Relaxed structures: MgZnO2

A uniaxial stress strained MgZnO2 along [1-100]. Positive strain is tensile. The atoms and the rest of the lattice relaxed, so that the only stress is the imposed one.

MgZnO2 (P-6m2), relaxed in LDA (GPAW):
{"group": "P-6m2", "cell": {"a": 3.423, "c": 4.224}, "sites": [["Mg", "1a", 0, 0, 0], ["O", "1b", 0, 0, 0.5], ["O", "1c", "1/3", "2/3", 0], ["Zn", "1d", "1/3", "2/3", 0.5]]}

MgZnO2 (P-6m2), +0.8% uniaxial strain along [1-100], relaxed in r2SCAN (VASP):
{"group": "Amm2", "cell": {"a": 4.269, "b": 3.455, "c": 6.061}, "sites": [["Mg", "2a", 0, 0, 0.6659], ["O", "2a", 0, 0, 0.3345], ["O", "2b", 0.5, 0, 0.6654], ["Zn", "2b", 0.5, 0, 0.3342]]}

MgZnO2 (P-6m2), +0.8% uniaxial strain along [1-100], relaxed in PBEsol (VASP):
{"group": "Amm2", "cell": {"a": 4.275, "b": 3.458, "c": 6.067}, "sites": [["Mg", "2a", 0, 0, 0.6659], ["O", "2a", 0, 0, 0.3345], ["O", "2b", 0.5, 0, 0.6654], ["Zn", "2b", 0.5, 0, 0.3342]]}

MgZnO2 (P-6m2), +0.8% uniaxial strain along [1-100], relaxed in LDA (SIESTA):
{"group": "Amm2", "cell": {"a": 4.224, "b": 3.424, "c": 6.012}, "sites": [["Mg", "2a", 0, 0, 0.6657], ["O", "2a", 0, 0, 0.3345], ["O", "2b", 0.5, 0, 0.6654], ["Zn", "2b", 0.5, 0, 0.3343]]}

MgZnO2 (P-6m2), +1.6% uniaxial strain along [1-100], relaxed in r2SCAN (VASP):
{"group": "Amm2", "cell": {"a": 4.262, "b": 3.439, "c": 6.109}, "sites": [["Mg", "2a", 0, 0, 0.6652], ["O", "2a", 0, 0, 0.3355], ["O", "2b", 0.5, 0, 0.6642], ["Zn", "2b", 0.5, 0, 0.335]]}

MgZnO2 (P-6m2), +1.6% uniaxial strain along [1-100], relaxed in PBEsol (VASP):
{"group": "Amm2", "cell": {"a": 4.268, "b": 3.442, "c": 6.115}, "sites": [["Mg", "2a", 0, 0, 0.6651], ["O", "2a", 0, 0, 0.3355], ["O", "2b", 0.5, 0, 0.6643], ["Zn", "2b", 0.5, 0, 0.3351]]}

MgZnO2 (P-6m2), +1.6% uniaxial strain along [1-100], relaxed in LDA (SIESTA):
{"group": "Amm2", "cell": {"a": 4.218, "b": 3.406, "c": 6.06}, "sites": [["Mg", "2a", 0, 0, 0.6649], ["O", "2a", 0, 0, 0.3357], ["O", "2b", 0.5, 0, 0.6642], ["Zn", "2b", 0.5, 0, 0.3352]]}

MgZnO2 (P-6m2), +2.4% uniaxial strain along [1-100], relaxed in r2SCAN (VASP):
{"group": "Amm2", "cell": {"a": 4.255, "b": 3.423, "c": 6.157}, "sites": [["Mg", "2a", 0, 0, 0.6644], ["O", "2a", 0, 0, 0.3365], ["O", "2b", 0.5, 0, 0.6631], ["Zn", "2b", 0.5, 0, 0.336]]}

MgZnO2 (P-6m2), +2.4% uniaxial strain along [1-100], relaxed in PBEsol (VASP):
{"group": "Amm2", "cell": {"a": 4.26, "b": 3.427, "c": 6.163}, "sites": [["Mg", "2a", 0, 0, 0.6644], ["O", "2a", 0, 0, 0.3365], ["O", "2b", 0.5, 0, 0.6632], ["Zn", "2b", 0.5, 0, 0.3359]]}

MgZnO2 (P-6m2), +2.4% uniaxial strain along [1-100], relaxed in LDA (GPAW):
{"group": "Amm2", "cell": {"a": 4.204, "b": 3.375, "c": 6.072}, "sites": [["Mg", "2a", 0, 0, 0.6643], ["O", "2a", 0, 0, 0.3367], ["O", "2b", 0.5, 0, 0.6632], ["Zn", "2b", 0.5, 0, 0.3359]]}

MgZnO2 (P-6m2), +2.4% uniaxial strain along [1-100], other dimensions held, relaxed in r2SCAN (VASP):
{"group": "Amm2", "cell": {"a": 4.276, "b": 3.472, "c": 6.157}, "sites": [["Mg", "2a", 0, 0, 0.6653], ["O", "2a", 0, 0, 0.3354], ["O", "2b", 0.5, 0, 0.6644], ["Zn", "2b", 0.5, 0, 0.3349]]}

MgZnO2 (P-6m2), +2.4% uniaxial strain along [1-100], other dimensions held, relaxed in PBEsol (VASP):
{"group": "Amm2", "cell": {"a": 4.281, "b": 3.475, "c": 6.163}, "sites": [["Mg", "2a", 0, 0, 0.6652], ["O", "2a", 0, 0, 0.3354], ["O", "2b", 0.5, 0, 0.6645], ["Zn", "2b", 0.5, 0, 0.3349]]}

MgZnO2 (P-6m2), +2.4% uniaxial strain along [1-100], other dimensions held, relaxed in LDA (SIESTA):
{"group": "Amm2", "cell": {"a": 4.228, "b": 3.444, "c": 6.108}, "sites": [["Mg", "2a", 0, 0, 0.6651], ["O", "2a", 0, 0, 0.3354], ["O", "2b", 0.5, 0, 0.6646], ["Zn", "2b", 0.5, 0, 0.3349]]}
